Relaxed structures: NbB2

In strained NbB2, one Nb atom in 8 was replaced by Ti, Hf or Ta. All runs used one cell of 24 atoms, in which the atoms and the lattice normal to the strained plane relaxed.

NbB2 (P6/mmm), under +1.2% of biaxial strain in the (0001) plane, relaxed in PBEsol (Quantum ESPRESSO):
{"group": "P6/mmm", "cell": {"a": 3.133, "c": 3.257}, "sites": [["B", "2d", "1/3", "2/3", 0.5], ["Nb", "1a", 0, 0, 0]]}

Ti substituting for Nb in NbB2 (P6/mmm), under +1.2% of biaxial strain in the (0001) plane, 1 in 8, relaxed in PBEsol (Quantum ESPRESSO):
{"group": "P6/mmm", "cell": {"a": 6.267, "c": 6.474}, "sites": [["B", "4h", "1/3", "2/3", 0.2496], ["B", "12o", 0.1655, 0.3311, 0.2476], ["Nb", "1b", 0, 0, 0.5], ["Nb", "3f", 0, 0.5, 0], ["Nb", "3g", 0, 0.5, 0.5], ["Ti", "1a", 0, 0, 0]]}

Hf substituting for Nb in NbB2 (P6/mmm), under +1.2% of biaxial strain in the (0001) plane, 1 in 8, relaxed in PBEsol (Quantum ESPRESSO):
{"group": "P6/mmm", "cell": {"a": 6.267, "c": 6.558}, "sites": [["B", "4h", "1/3", "2/3", 0.2505], ["B", "12o", 0.167, 0.3339, 0.2512], ["Hf", "1a", 0, 0, 0], ["Nb", "1b", 0, 0, 0.5], ["Nb", "3f", 0, 0.5, 0], ["Nb", "3g", 0, 0.5, 0.5]]}

Ta substituting for Nb in NbB2 (P6/mmm), under +1.2% of biaxial strain in the (0001) plane, 1 in 8, relaxed in PBEsol (Quantum ESPRESSO):
{"group": "P6/mmm", "cell": {"a": 6.267, "c": 6.513}, "sites": [["B", "4h", "1/3", "2/3", 0.2498], ["B", "12o", 0.1665, 0.333, 0.2495], ["Nb", "1b", 0, 0, 0.5], ["Nb", "3f", 0, 0.5, 0], ["Nb", "3g", 0, 0.5, 0.5], ["Ta", "1a", 0, 0, 0]]}
